Computed properties of K3Bi2Cl9 (P321)

This crystal was built from Cs3Sb2Cl9 (P321) by replacing Cs by K, then replacing Sb by Bi.

VASP relaxed the cell in PBEsol, with PBE PAW potentials (Cl, K_sv, Bi_d), a 450 eV cutoff, Gaussian smearing of 0.02 eV. That geometry also served for the hybrid HSE06@PBE (GPAW). A copy was also relaxed with the machine-learned potential PET-OMat-S.

Computing times, on virtual CPUs of a shared Intel Xeon server
Method | k-points | One run
PBEsol (VASP) | 4×4×3 | not given
r2SCAN+rVV10 (VASP) | 4×4×3 | not given
HSE06@PBE (GPAW) | 2×2×2 | 1.8 min on 4 CPUs
PET-OMat-S | n/a | under 1 s on 1 CPU
One run is the wall time to compute the 14-atom cell from scratch, at fixed geometry with those k-points, plus any analysis of its bands, orbitals and charges, which differs between methods.

A machine-learned potential finds that this structure, once disturbed, distorts and gains at least 9 meV per atom. Spin-orbit coupling is left out of the properties listed below, though the crystal holds Bi. A review of the runs doubts the harmonic-mean electron mass from r2SCAN+rVV10 (VASP) and PBEsol (VASP), as the result may have an error that comes from the set-up or the analysis.

{"space_group": "P321 (No. 150)", "abc_angstrom": [7.56, 7.56, 9.494], "angles": [90, 90, 120], "sites": [["Cl", "3e", 0, 0.3997, 0], ["Cl", "6g", 0.3572, 0.2645, 0.3266], ["Bi", "2d", 0.6667, 0.3333, 0.1702], ["K", "2d", 0.3333, 0.6667, 0.3995], ["K", "1a", 0, 0, 0]]}

Bi has 6 Cl at 2.59 to 2.82 Å.

Property | Method and value
Band gap (eV) | PBEsol gives 3.20, HSE06@PBE gives 4.07
Formation energy (eV/atom) | PBEsol gives −1.454, PET-OMat-S gives −1.608
Volume per atom (Å³) | PBEsol gives 33.56, PET-OMat-S gives 35.94
Harmonic-mean electron mass (m_e) | PBEsol gives 1.193
Harmonic-mean hole mass (m_e) | PBEsol gives 1.12

In PBEsol the gap is indirect; the valence edge is mainly Cl p and Bi s; the conduction edge is mainly Bi p and Cl p. Local-orbital LDA in the program CP2K disagrees on the harmonic-mean electron mass, giving 0.712 m_e.

At 0 K, PET-OMat-S finds it unstable, with imaginary vibration at the zone centre (down to 51i cm⁻¹).